Relaxed structures: Cd6S5Se

In Cd6S5Se, one S atom in 15 (site 2 of 3) was replaced by P or As. All runs used one cell of 36 atoms, in which the atoms and the lattice relaxed.

P substituting for S (site 2 of 3) in Cd6S5Se (P-3m1), 1 in 15, relaxed in PBEsol (Quantum ESPRESSO):
{"group": "P31m", "cell": {"a": 6.658, "c": 18.922}, "sites": [["Cd", "1a", 0, 0, 0.412], ["Cd", "1a", 0, 0, 0.9167], ["Cd", "2b", "1/3", "2/3", 0.4097], ["Cd", "2b", "1/3", "2/3", 0.918], ["Cd", "3c", 0, 0.3288, 0.7529], ["Cd", "3c", 0, 0.333, 0.2459], ["Cd", "3c", 0, 0.6667, 0.0817], ["Cd", "3c", 0, 0.6707, 0.5911], ["P", "1a", 0, 0, 0.6702], ["S", "1a", 0, 0, 0.164], ["S", "2b", "1/3", "2/3", 0.1647], ["S", "2b", "1/3", "2/3", 0.6714], ["S", "3c", 0, 0.3324, 0.0004], ["S", "3c", 0, 0.6624, 0.8366], ["S", "3c", 0, 0.6689, 0.3286], ["Se", "3c", 0, 0.3389, 0.4993]]}

As substituting for S (site 2 of 3) in Cd6S5Se (P-3m1), 1 in 15, relaxed in PBEsol (Quantum ESPRESSO):
{"group": "P31m", "cell": {"a": 6.672, "c": 18.956}, "sites": [["As", "1a", 0, 0, 0.67], ["Cd", "1a", 0, 0, 0.4103], ["Cd", "1a", 0, 0, 0.9182], ["Cd", "2b", "1/3", "2/3", 0.4089], ["Cd", "2b", "1/3", "2/3", 0.9193], ["Cd", "3c", 0, 0.3329, 0.2457], ["Cd", "3c", 0, 0.3367, 0.7548], ["Cd", "3c", 0, 0.6625, 0.5885], ["Cd", "3c", 0, 0.6668, 0.0824], ["S", "1a", 0, 0, 0.1641], ["S", "2b", "1/3", "2/3", 0.1648], ["S", "2b", "1/3", "2/3", 0.6714], ["S", "3c", 0, 0.3322, 0.001], ["S", "3c", 0, 0.6635, 0.8376], ["S", "3c", 0, 0.6688, 0.3281], ["Se", "3c", 0, 0.337, 0.4982]]}
